Relaxed structures: ZrVP

Films of ZrVP were cut with (001) or (100) faces. Each has the bulk's composition, and bare surfaces. The in-plane lattice was held at the bulk's, and all atoms relaxed.

The (100) surface of ZrVP (Pnma), 9.8 Å film, relaxed in PBEsol:
18
Lattice="3.4782 0 0 0 7.8247 0 0 0 22.6868" pbc="T T F"
P 0.87 2.946 6.593
V 2.609 4.401 7.281
Zr 2.609 1.352 7.778
Zr 0.87 6.491 8.373
V 0.87 3.491 8.966
P 2.609 5.012 9.633
P 0.87 1.068 9.734
V 2.609 7.373 10.486
Zr 2.609 2.574 11.073
Zr 0.87 5.251 11.613
V 0.87 0.452 12.201
P 2.609 6.757 12.953
P 0.87 2.813 13.054
V 2.609 4.334 13.721
Zr 2.609 1.334 14.313
Zr 0.87 6.472 14.908
V 0.87 3.424 15.406
P 2.609 4.879 16.094
